Relaxed structures: CaSnO3

The amount of Sc in CaSnO3 was varied, by putting it in place of one Sn atom in cells of 40 and 20 atoms. In each cell the atoms and the lattice relaxed.

Sc substituting for Sn in CaSnO3 (R-3), 12.5% Sc, spin-polarized, relaxed in r2SCAN:
{"group": "R3", "cell": {"a": 11.019, "c": 15.277}, "sites": [["Ca", "3a", 0, 0, 0.1371], ["Ca", "3a", 0, 0, 0.8596], ["Ca", "9b", 0.1663, 0.3345, 0.1962], ["Ca", "9b", 0.1669, 0.8327, 0.4709], ["O", "9b", 0.0097, 0.8153, 0.076], ["O", "9b", 0.0105, 0.3158, 0.0759], ["O", "9b", 0.021, 0.8615, 0.7447], ["O", "9b", 0.0268, 0.6766, 0.5911], ["O", "9b", 0.03, 0.1811, 0.5902], ["O", "9b", 0.1503, 0.475, 0.591], ["O", "9b", 0.1571, 0.0182, 0.2573], ["O", "9b", 0.1762, 0.1489, 0.4094], ["Sc", "3a", 0, 0, 0.6505], ["Sn", "3a", 0, 0, 0.3454], ["Sn", "9b", 0, 0.5005, 0.6544], ["Sn", "9b", 0.1661, 0.3334, 0.6787]]}

Sc substituting for Sn in CaSnO3 (R-3), 12.5% Sc, spin-polarized, relaxed in PBEsol:
{"group": "R3", "cell": {"a": 11.016, "c": 15.195}, "sites": [["Ca", "3a", 0, 0, 0.1371], ["Ca", "3a", 0, 0, 0.8596], ["Ca", "9b", 0.1664, 0.3352, 0.1965], ["Ca", "9b", 0.167, 0.8321, 0.4708], ["O", "9b", 0.0103, 0.816, 0.0768], ["O", "9b", 0.011, 0.3166, 0.0766], ["O", "9b", 0.02, 0.862, 0.745], ["O", "9b", 0.0266, 0.677, 0.5903], ["O", "9b", 0.0302, 0.1807, 0.5894], ["O", "9b", 0.1509, 0.4749, 0.5902], ["O", "9b", 0.1565, 0.0171, 0.2566], ["O", "9b", 0.1768, 0.1498, 0.4101], ["Sc", "3a", 0, 0, 0.6504], ["Sn", "3a", 0, 0, 0.346], ["Sn", "9b", 0, 0.5003, 0.6539], ["Sn", "9b", 0.0005, 0.4999, 0.346]]}

Sc substituting for Sn in CaSnO3 (R-3), 12.5% Sc, spin-polarized, relaxed in HISS:
{"group": "R3", "cell": {"a": 10.936, "c": 15.288}, "sites": [["Ca", "3a", 0, 0, 0.1374], ["Ca", "3a", 0, 0, 0.8612], ["Ca", "9b", 0.0001, 0.499, 0.8623], ["Ca", "9b", 0.1666, 0.3335, 0.4721], ["O", "9b", 0.0082, 0.8138, 0.0747], ["O", "9b", 0.0101, 0.3154, 0.0749], ["O", "9b", 0.0244, 0.8667, 0.7451], ["O", "9b", 0.0266, 0.6769, 0.5924], ["O", "9b", 0.0298, 0.1823, 0.5907], ["O", "9b", 0.1491, 0.4756, 0.592], ["O", "9b", 0.1575, 0.0194, 0.2584], ["O", "9b", 0.1757, 0.1487, 0.4084], ["Sc", "3a", 0, 0, 0.648], ["Sn", "3a", 0, 0, 0.3451], ["Sn", "9b", 0.1655, 0.3346, 0.6771], ["Sn", "9b", 0.1656, 0.8319, 0.9882]]}

Sc substituting for Sn in CaSnO3 (R-3), 12.5% Sc, spin-polarized, relaxed in HSE06:
{"group": "R3", "cell": {"a": 10.993, "c": 15.34}, "sites": [["Ca", "3a", 0, 0, 0.137], ["Ca", "3a", 0, 0, 0.8608], ["Ca", "9b", 0.0003, 0.5001, 0.1384], ["Ca", "9b", 0.1655, 0.3335, 0.1961], ["O", "9b", 0.0087, 0.8146, 0.0752], ["O", "9b", 0.01, 0.3158, 0.0753], ["O", "9b", 0.0227, 0.8647, 0.7451], ["O", "9b", 0.0262, 0.6769, 0.5919], ["O", "9b", 0.0294, 0.1813, 0.5906], ["O", "9b", 0.1496, 0.4755, 0.5914], ["O", "9b", 0.1573, 0.0188, 0.2579], ["O", "9b", 0.176, 0.1488, 0.4089], ["Sc", "3a", 0, 0, 0.6484], ["Sn", "3a", 0, 0, 0.3451], ["Sn", "9b", 0.1656, 0.3341, 0.6774], ["Sn", "9b", 0.1657, 0.8322, 0.9882]]}

Sc substituting for Sn in CaSnO3 (R-3), 25% Sc, spin-polarized, relaxed in r2SCAN:
20
Lattice="-2.7561 4.7737 0 -2.7561 -4.7737 0 2.7561 -1.5912 10.1875" pbc="T T T"
Sn -2.756 -1.591 0.184
O -0.985 -1.858 1.193
O -3.411 0.076 1.193
O -1.117 1.782 1.193
Ca 0 0 2.094
Ca -2.756 1.591 2.964
O -2.084 -3.277 3.931
O -1.632 -0.167 3.931
O -1.796 3.443 3.931
Sn -2.756 -1.591 4.9
Sn 0 0 5.276
O -0.965 -5.04 6.249
O -1.126 -1.418 6.249
O -0.665 1.684 6.249
Ca 0 -3.182 7.199
Ca -2.756 -1.591 8.089
O -1.615 -3.315 9.031
O 0.693 -1.718 9.031
O -1.834 0.259 9.031
Sc 0 0 9.955

Sc substituting for Sn in CaSnO3 (R-3), 25% Sc, spin-polarized, relaxed in PBEsol:
20
Lattice="-2.7536 4.7693 0 -2.7536 -4.7693 0 2.7536 -1.5898 10.1319" pbc="T T T"
Sn -2.754 -1.59 0.196
O -0.97 -1.859 1.19
O -3.412 0.089 1.19
O -1.125 1.77 1.19
Ca 0 0 2.073
Ca -2.754 1.59 2.943
O -2.078 -3.279 3.897
O -1.629 -0.161 3.897
O -1.8 3.439 3.897
Sn -2.754 -1.59 4.868
Sn 0 0 5.255
O -0.958 -5.034 6.23
O -1.127 -1.423 6.23
O -0.669 1.687 6.23
Ca 0 -3.18 7.166
Ca -2.754 -1.59 8.057
O -1.614 -3.317 8.971
O 0.688 -1.713 8.971
O -1.827 0.261 8.971
Sc 0 0 9.898
